Relaxed structures: LiGaMn2O6

The amount of N in LiGaMn2O6 was varied, by putting it in place of one O atom (site 1 of 2) in cells of 20 and 10 atoms. In each cell the atoms and the lattice relaxed.

LiGaMn2O6 (R3), spin-polarized, relaxed in HISS:
{"group": "R3", "cell": {"a": 4.857, "c": 13.028}, "sites": [["Ga", "3a", 0, 0, 0.5023], ["Li", "3a", 0, 0, 0.9965], ["Mn", "3a", 0, 0, 0.2091], ["Mn", "3a", 0, 0, 0.7082], ["O", "9b", 0.0337, 0.3429, 0.7827], ["O", "9b", 0.0546, 0.7036, 0.2793]]}

N substituting for O (site 1 of 2) in LiGaMn2O6 (R3), 8.33% N, spin-polarized, relaxed in r2SCAN (doubtful):
20
Lattice="-2.4574 4.2609 0.0003 2.4463 4.2545 -0.0063 2.4619 1.4221 -8.763" pbc="T T T"
Li 0.028 5.749 -8.624
O 0.96 4.111 -8.057
O 3.056 5.606 -8.053
O 0.86 7.349 -8.04
Mn 2.448 7.119 -7.137
Ga 2.447 4.277 -6.622
O 1.534 2.761 -5.899
O 1.601 5.824 -5.906
O 1.76 8.479 -5.899
Mn -0.004 5.7 -4.935
Li 0.006 2.841 -4.381
O 1.003 1.284 -3.666
O 0.855 4.475 -3.666
O 0.623 7.019 -3.681
Mn 2.446 4.23 -2.746
Ga 0.028 5.619 -2.245
N 1.542 2.936 -1.598
O -0.939 4.137 -1.506
O 1.781 5.601 -1.502
Mn 0.034 2.847 -0.581

N substituting for O (site 1 of 2) in LiGaMn2O6 (R3), 8.33% N, spin-polarized, relaxed in PBEsol:
20
Lattice="-2.4554 4.2571 -0.005 2.4353 4.2456 -0.0094 2.4498 1.426 -8.7211" pbc="T T T"
Li 0.022 5.735 -8.603
O 0.947 4.092 -8.025
O 3.034 5.599 -8.019
O 0.857 7.347 -8.019
Mn 2.43 7.113 -7.121
Ga 2.425 4.269 -6.595
O 1.515 2.749 -5.863
O 1.575 5.823 -5.879
O 1.747 8.467 -5.872
Mn -0.017 5.693 -4.921
Li -0.001 2.839 -4.36
O 0.601 7.016 -3.662
O 0.985 1.271 -3.646
O 0.85 4.476 -3.649
Mn 2.425 4.224 -2.736
Ga 0.019 5.63 -2.222
N 1.516 2.954 -1.582
O -0.938 4.131 -1.494
O 1.781 5.602 -1.489
Mn 0.086 2.856 -0.62

N substituting for O (site 1 of 2) in LiGaMn2O6 (R3), 16.7% N, spin-polarized, relaxed in r2SCAN (doubtful):
10
Lattice="-2.4684 4.2852 0.0006 2.4455 4.272 -0.0102 -2.4434 -1.4147 -4.3688" pbc="T T T"
Li 0.031 2.923 -4.269
O -1.589 0.255 -3.65
O -1.835 2.786 -3.676
O -1.495 5.569 -3.669
Mn -2.469 4.283 -2.731
Ga -2.432 1.395 -2.237
N -0.934 7.242 -1.605
O -0.675 1.363 -1.493
O -0.944 4.172 -1.509
Mn 0.026 2.877 -0.577

N substituting for O (site 1 of 2) in LiGaMn2O6 (R3), 16.7% N, spin-polarized, relaxed in PBEsol:
10
Lattice="-2.4685 4.2787 -0.0121 2.4264 4.2545 -0.0187 -2.4344 -1.3944 -4.3403" pbc="T T T"
Li 0.024 2.908 -4.257
O -1.846 2.789 -3.652
O -1.577 0.272 -3.638
O -1.517 5.542 -3.646
Mn -2.48 4.285 -2.734
Ga -2.437 1.412 -2.224
N -0.977 7.244 -1.609
O -0.674 1.372 -1.472
O -0.951 4.159 -1.494
Mn 0.071 2.881 -0.624
